Relaxed structures: MgTe

Sheets with different numbers of (0001) layers were taken from layered MgTe, stacked as in the bulk. Each sheet stands free in vacuum, and its atoms and in-plane lattice relaxed.

MgTe (R-3m), relaxed in HSE06+D3 (VASP):
{"group": "R-3m", "cell": {"a": 4.614, "c": 21.426}, "sites": [["Mg", "6c", 0, 0, 0.1177], ["Te", "6c", 0, 0, 0.2522]]}

MgTe (R-3m), relaxed in LDA (GPAW):
{"group": "R-3m", "cell": {"a": 4.569, "c": 20.546}, "sites": [["Mg", "6c", 0, 0, 0.1168], ["Te", "6c", 0, 0, 0.256]]}

A sheet of MgTe (R-3m), 1 layer, relaxed in HSE06+D3 (VASP):
4
Lattice="4.615 0 0 -2.3075 3.9967 0 0 0 16.7327" pbc="T T F"
Te 0 2.664 6.528
Mg 0 0 7.321
Mg 0 2.664 9.412
Te 0 0 10.205

A sheet of MgTe (R-3m), 1 layer, relaxed in rVV10 (VASP):
4
Lattice="4.6705 0 0 -2.3353 4.0448 0 0 0 16.7327" pbc="T T F"
Te 0 2.697 6.498
Mg 0 0 7.301
Mg 0 2.697 9.432
Te 0 0 10.235

A sheet of MgTe (R-3m), 1 layer, relaxed in r2SCAN+D3(BJ) (our DFT code):
4
Lattice="4.6248 0 0 -2.3124 4.0052 0 0 0 16.7327" pbc="T T F"
Te 0 2.67 6.531
Mg 0 0 7.315
Mg 0 2.67 9.417
Te 0 0 10.202

A sheet of MgTe (R-3m), 1 layer, relaxed in LDA (GPAW):
4
Lattice="4.5621 0 0 -2.2811 3.9509 0 0 0 16.7327" pbc="T T F"
Te 0 2.634 6.537
Mg 0 0 7.338
Mg 0 2.634 9.395
Te 0 0 10.195

A sheet of MgTe (R-3m), 2 layers, relaxed in HSE06+D3 (VASP):
8
Lattice="4.6141 0 0 -2.307 3.9959 0 0 0 23.8037" pbc="T T F"
Te 0 2.664 6.481
Mg 0 0 7.271
Mg 0 2.664 9.365
Te 0 0 10.152
Te 2.307 1.332 13.651
Mg 0 2.664 14.439
Mg 2.307 1.332 16.533
Te 0 2.664 17.323

A sheet of MgTe (R-3m), 2 layers, relaxed in rVV10 (VASP):
8
Lattice="4.6729 0 0 -2.3365 4.0469 0 0 0 23.8037" pbc="T T F"
Te 0 2.698 6.479
Mg 0 0 7.282
Mg 0 2.698 9.411
Te 0 0 10.22
Te 2.336 1.349 13.584
Mg 0 2.698 14.393
Mg 2.336 1.349 16.522
Te 0 2.698 17.325

A sheet of MgTe (R-3m), 2 layers, relaxed in r2SCAN+D3(BJ) (our DFT code):
8
Lattice="4.6233 0 0 -2.3117 4.0039 0 0 0 23.8037" pbc="T T F"
Te 0 2.669 6.506
Mg 0 0 7.29
Mg 0 2.669 9.391
Te 0 0 10.175
Te 2.312 1.335 13.629
Mg 0 2.669 14.412
Mg 2.312 1.335 16.514
Te 0 2.669 17.297

A sheet of MgTe (R-3m), 2 layers, relaxed in LDA (GPAW):
8
Lattice="4.565 0 0 -2.2825 3.9534 0 0 0 23.8037" pbc="T T F"
Te 0 2.636 6.635
Mg 0 0 7.436
Mg 0 2.636 9.489
Te 0 0 10.299
Te 2.283 1.318 13.504
Mg 0 2.636 14.314
Mg 2.283 1.318 16.368
Te 0 2.636 17.169

A sheet of MgTe (R-3m), 3 layers, relaxed in HSE06+D3 (VASP):
12
Lattice="4.6129 0 0 -2.3065 3.9949 0 0 0 30.8746" pbc="T T F"
Te 0 2.663 6.454
Mg 0 0 7.245
Mg 0 2.663 9.337
Te 0 0 10.125
Te 2.306 1.332 13.606
Mg 0 2.663 14.389
Mg 2.306 1.332 16.486
Te 0 2.663 17.269
Te 0 0 20.749
Mg 2.306 1.332 21.537
Mg 0 0 23.63
Te 2.306 1.332 24.421

A sheet of MgTe (R-3m), 3 layers, relaxed in rVV10 (VASP):
12
Lattice="4.6735 0 0 -2.3367 4.0473 0 0 0 30.8746" pbc="T T F"
Te 0 2.698 6.46
Mg 0 0 7.262
Mg 0 2.698 9.392
Te 0 0 10.201
Te 2.337 1.349 13.564
Mg 0 2.698 14.375
Mg 2.337 1.349 16.5
Te 0 2.698 17.31
Te 0 0 20.673
Mg 2.337 1.349 21.482
Mg 0 0 23.612
Te 2.337 1.349 24.415

A sheet of MgTe (R-3m), 3 layers, relaxed in r2SCAN+D3(BJ) (our DFT code):
12
Lattice="4.6229 0 0 -2.3115 4.0036 0 0 0 30.8746" pbc="T T F"
Te 0 2.669 6.489
Mg 0 0 7.273
Mg 0 2.669 9.374
Te 0 0 10.158
Te 2.311 1.335 13.605
Mg 0 2.669 14.387
Mg 2.311 1.335 16.488
Te 0 2.669 17.27
Te 0 0 20.717
Mg 2.311 1.335 21.501
Mg 0 0 23.602
Te 2.311 1.335 24.385

A sheet of MgTe (R-3m), 3 layers, relaxed in LDA (GPAW):
12
Lattice="4.5658 0 0 -2.2829 3.9541 0 0 0 30.8746" pbc="T T F"
Te 0 2.636 6.734
Mg 0 0 7.535
Mg 0 2.636 9.589
Te 0 0 10.398
Te 2.283 1.318 13.601
Mg 0 2.636 14.413
Mg 2.283 1.318 16.462
Te 0 2.636 17.274
Te 0 0 20.476
Mg 2.283 1.318 21.286
Mg 0 0 23.34
Te 2.283 1.318 24.141
